Relaxed structures: TiRuO3

In TiRuO3, every Ru atom was replaced by Fe or Ir. Each began in the structure of TiRuO3, and the atoms and the lattice relaxed within its symmetry.

TiIrO3 (R3c), spin-polarized, unstable to distortion according to a learned potential, relaxed in r2SCAN (VASP):
{"group": "R3c", "cell": {"a": 5.024, "c": 14.847}, "sites": [["Ir", "6a", 0, 0, 0.2912], ["O", "18b", 0.0233, 0.3396, 0.0509], ["Ti", "6a", 0, 0, 0.4791]]}

TiIrO3 (R3c), spin-polarized, unstable to distortion according to a learned potential, relaxed in PBEsol (VASP):
{"group": "R3c", "cell": {"a": 4.891, "c": 15.28}, "sites": [["Ir", "6a", 0, 0, 0.2931], ["O", "18b", 0.0191, 0.3357, 0.051], ["Ti", "6a", 0, 0, 0.4769]]}
